Orthorhombic Ni2In3Au5Ag2 from first principles

This crystal was built from NiAu4Ag (P4/mmm) by replacing 37.5% of the Au by In in an ordered pattern.

How was it computed?
r2SCAN: meta-GGA DFT (VASP), gave the structure
PBEsol: plane-wave DFT (VASP), relaxed for itself
PET-OMat-S: machine-learned potential, relaxed for itself

Computing times, on virtual CPUs of a shared Intel Xeon server
Method | k-points | One run
r2SCAN (VASP) | 8×8×8 | 5.8 min on 16 CPUs
PBEsol (VASP) | 8×8×8 | 2.6 min on 12 CPUs
PET-OMat-S | n/a | under 1 s on 1 CPU
One run is the wall time to compute the 12-atom cell from scratch, at fixed geometry with those k-points, plus any analysis of its bands, orbitals and charges, which differs between methods.

A machine-learned potential finds that this structure, once disturbed, distorts and gains at least 10 meV per atom. The properties listed below are for a state with no moment on Ni. The density of states is a broadened average over interpolated bands, and can be 20% or more from the value at the Fermi level itself.

Where are the atoms?
The crystal is orthorhombic (Imm2). Its primitive cell in POSCAR format:
Ni2In3Au5Ag2
1.0
-2.9238 2.9238 0
-2.9296 -2.9296 0
2.9267 0.0029 12.0755
Ni Ag In Au
2 2 3 5
Direct
0.9978 0.9978 0.9957
0.4976 0.4976 0.9952
0.2526 0.7526 0.5053
0.752 0.252 0.504
0.1649 0.1649 0.3298
0.843 0.843 0.686
0.0644 0.5644 0.1287
0.6612 0.6612 0.3225
0.3389 0.3389 0.6779
0.5694 0.0694 0.1389
0.4298 0.9298 0.8597
0.9282 0.4282 0.8564

What does the calculation predict?
Property | r2SCAN | PBEsol | PET-OMat-S
Formation energy (eV/atom) | −0.086 | −0.097 | −0.090
Volume per atom (Å³) | 17.24 | 16.74 | 17.70
Density of states within 0.4 eV of E_F (states/eV per atom) | 0.42 | 0.43 | n/a

It has no band gap in r2SCAN.

What is known of its stability?
At 0 K, PET-OMat-S finds a vibration that is very soft or unstable.